Monoclinic PdFePt5 from first principles

This crystal was derived from PdNi6 (C2/m; itself made from Ni by substitution) by replacing Ni by Pt, then replacing 16.7% of the Pt by Fe in an ordered pattern.

Method
Structure relaxed by PBEsol in the program VASP. Also run on that structure: r2SCAN (VASP) and SCAN+rVV10 (VASP). Relaxed separately: the machine-learned potential SevenNet-0.

Computing times, on virtual CPUs of a shared Intel Xeon server
Method | k-points | One run
PBEsol (VASP) | 13×13×4 | not given
r2SCAN (VASP) | 13×13×4 | not given
SCAN+rVV10 (VASP) | 13×13×4 | not given
SevenNet-0 | n/a | under 1 s on 1 CPU
PBEsol+DMFT (w2dynamics) | 14×14×4 | 10 min on 16 CPUs
One run is the wall time to compute the 7-atom cell from scratch, at fixed geometry with those k-points, plus any analysis of its bands, orbitals and charges, which differs between methods. DMFT's k-points and times are for primitive cells, which can have fewer atoms, and one run covers its bands and all the iterations of its loop.

SCAN+rVV10 is the meta-GGA SCAN with nonlocal correlation for dispersion forces. The density of states is a broadened average over interpolated bands, and can be 20% or more from the value at the Fermi level itself. Bulk PdFePt5 was computed with parallel spins. At its relaxed geometry under PBEsol, one antiparallel start ends about 115 meV per magnetic atom higher, and no other order was tried.

Structure
The crystal is monoclinic (Cm). Its primitive cell in fractional coordinates:
a, b, c = 4.749, 4.749, 8.208 Å; α, β, γ = 95.31°, 95.31°, 33.55°
Fe 0.5725 0.5725 0.2867
Pt 0.1435 0.1435 0.5638
Pt 0.7143 0.7143 0.8604
Pt 0.2799 0.2799 0.1474
Pt 0.8618 0.8618 0.42
Pt 0.4292 0.4292 0.7124
Pd 0.9989 0.9989 0.0093

Properties
Property | Method and value
Formation energy (eV/atom) | PBEsol gives −0.090, SevenNet-0 gives −0.041
Spin moment per atom (μB) | PBEsol gives 0.63, r2SCAN gives 0.75, SCAN+rVV10 gives 0.71
Volume per atom (Å³) | PBEsol gives 14.55, SevenNet-0 gives 14.86
Bulk modulus (GPa) | SevenNet-0 gives 212
Density of states within 0.4 eV of E_F (states/eV per atom) | PBEsol gives 1.15, r2SCAN gives 0.94, SCAN+rVV10 gives 0.97

It has no band gap in PBEsol, and the states at the Fermi level are mainly Pt d. The force field EAM disagrees on the bulk modulus, giving 271 GPa. Dynamical mean-field theory (PBEsol+DMFT in w2dynamics; U = 6.6 eV and J = 0.82 eV on Fe d; U = 5.1 eV and J = 0.7 eV on Pd d) describes the paramagnet at 600 K. Such results depend on U and J. The paramagnet is a bad metal, in which d electrons of Fe scatter too strongly to form quasiparticles, so it has no mass enhancement. It has unscreened d moments of up to 2.9 μB.

Stability
At 0 K, SevenNet-0 finds no imaginary vibration in a supercell of 56 atoms.